Relaxed structures: LaCo5

A uniaxial stress strained LaCo5 along [010]. Positive strain is tensile. The atoms and the rest of the lattice relaxed, so that the only stress is the imposed one.

LaCo5 (Cccm), spin-polarized, relaxed in LDA (VASP):
{"group": "Cccm", "cell": {"a": 4.931, "b": 8.435, "c": 7.608}, "sites": [["Co", "4b", 0, 0.5, 0.25], ["Co", "8k", 0.25, 0.25, 0.2673], ["Co", "8l", 0.045, 0.3367, 0], ["La", "4c", 0, 0, 0]]}

LaCo5 (Cccm), -1.2% uniaxial strain along [010], spin-polarized, relaxed in LDA (VASP):
{"group": "Cccm", "cell": {"a": 4.951, "b": 8.333, "c": 7.648}, "sites": [["Co", "4b", 0, 0.5, 0.25], ["Co", "8k", 0.25, 0.25, 0.2665], ["Co", "8l", 0.0438, 0.3377, 0], ["La", "4c", 0, 0, 0]]}

LaCo5 (Cccm), -2.4% uniaxial strain along [010], spin-polarized, relaxed in LDA (VASP):
{"group": "Cccm", "cell": {"a": 4.974, "b": 8.232, "c": 7.684}, "sites": [["Co", "4b", 0, 0.5, 0.25], ["Co", "8k", 0.25, 0.25, 0.2657], ["Co", "8l", 0.0426, 0.3385, 0], ["La", "4c", 0, 0, 0]]}

LaCo5 (Cccm), -3.6% uniaxial strain along [010], spin-polarized, relaxed in LDA (VASP):
{"group": "Cccm", "cell": {"a": 4.999, "b": 8.131, "c": 7.717}, "sites": [["Co", "4b", 0, 0.5, 0.25], ["Co", "8k", 0.25, 0.25, 0.2649], ["Co", "8l", 0.0412, 0.3392, 0], ["La", "4c", 0, 0, 0]]}

LaCo5 (Cccm), -3.6% uniaxial strain along [010], other dimensions held, spin-polarized, relaxed in LDA (VASP):
{"group": "Cccm", "cell": {"a": 4.931, "b": 8.131, "c": 7.608}, "sites": [["Co", "4b", 0, 0.5, 0.25], ["Co", "8k", 0.25, 0.25, 0.2657], ["Co", "8l", 0.0406, 0.3375, 0], ["La", "4c", 0, 0, 0]]}
